Y2Au2Zn2Hg (C2/m)

This crystal was modelled from Y2Au2Zn3 (C2/m) by replacing 33.3% of the Zn by Hg in an ordered pattern.

We optimised the atoms and lattice with plane-wave r2SCAN in our DFT code, keeping the symmetry. For comparison we relaxed it with the hybrid HSE06 (our DFT code), PBEsol (our DFT code) and the machine-learned potential PET-MAD-S 1.6.

Computing times, on virtual CPUs of a shared Intel Xeon server
Method | k-points | One run
r2SCAN (our DFT code) | 9×9×6 | 2.7 min on 2 CPUs
PBEsol (our DFT code) | 9×9×6 | 3.1 min on 1 CPU
r2SCAN+SOC (our DFT code) | 9×9×6 | 3 min on 4 CPUs
MS-PBEl (VASP) | 9×9×6 | not given
HSE06 (our DFT code) | 7×7×5 | 2 min on 6 CPUs
HSE12 (our DFT code) | 7×7×5 | 2.1 min on 6 CPUs
PET-MAD-S 1.6 | n/a | under 1 s on 1 CPU
One run is the wall time to compute the 7-atom cell from scratch, at fixed geometry with those k-points, plus any analysis of its bands, orbitals and charges, which differs between methods.

HSE06 tends to make a metal's bands too wide and its moments too large, so a GGA is often nearer to measurement. The density of states is a broadened average over interpolated bands, and can be 20% or more from the value at the Fermi level itself.

Method | Formation energy (eV/atom) | Volume per atom (Å³) | Bulk modulus (GPa) | Density of states within 0.4 eV of E_F (states/eV per atom)
r2SCAN | −0.641 | 20.45 | n/a | 0.49
HSE06 | −0.627 | 20.76 | n/a | 0.40
PBEsol | −0.618 | 19.88 | n/a | 0.53
PET-MAD-S 1.6 | −0.635 | 20.53 | 87 | n/a

It has no band gap in r2SCAN. It has none in HSE06 or HSE12 either.

At 0 K, PET-MAD-S 1.6 finds no imaginary vibration in a supercell of 56 atoms. Its r2SCAN energy of mixing from Y2Au2Zn3 and Y2Au2Hg3 in the C2/m structure is −17 meV/atom.

The crystal is monoclinic, C2/m (No. 12), with a = 9.877 Å, b = 4.580 Å, c = 6.590 Å, β = 106.2°. Its sites are Hg 2a (0, 0, 0); Zn 4i (0.102, 0, 0.427); Y 4i (0.360, 0, 0.226); Au 4i (0.671, 0, 0.253).